Relaxed structures: MoSSe

The amount of N in MoSSe was varied, by putting it in place of one S atom in cells of 24 and 12 atoms. In each cell the atoms and the lattice relaxed.

N substituting for S in MoSSe (P-6m2), 12.5% N, relaxed in PBE+D3(BJ) (VASP):
{"group": "P3m1", "cell": {"a": 6.395, "c": 12.332}, "sites": [["Mo", "1a", 0, 0, 0.9996], ["Mo", "1b", "1/3", "2/3", 0.4939], ["Mo", "3d", 0.0001, 0.5, 0.0008], ["Mo", "3d", 0.3165, 0.1583, 0.4955], ["N", "1a", 0, 0, 0.415], ["S", "1a", 0, 0, 0.6324], ["S", "3d", 0.5007, 0.0014, 0.6185], ["S", "3d", 0.5009, 0.0018, 0.3704], ["Se", "1b", "1/3", "2/3", 0.1388], ["Se", "1b", "1/3", "2/3", 0.8621], ["Se", "3d", 0.3318, 0.1659, 0.1387], ["Se", "3d", 0.3346, 0.1673, 0.8622]]}

N substituting for S in MoSSe (P-6m2), 25% N, relaxed in PBE+D3(BJ) (VASP):
12
Lattice="1.5901 2.7542 0 1.5901 -2.7542 0 0 0 -24.2124" pbc="T T T"
Se 1.59 -0.918 -22.706
S 1.59 0.918 -19.755
Mo 1.59 -0.918 -18.2
S 1.59 0.918 -16.645
Se 1.59 -0.918 -13.688
Mo 1.59 0.918 -11.976
Se 1.59 -0.918 -10.263
S 1.59 0.918 -7.342
Mo 1.59 -0.918 -5.698
N 1.59 0.918 -4.772
Se 1.59 -0.918 -1.919
Mo 1.59 0.918 -0.206
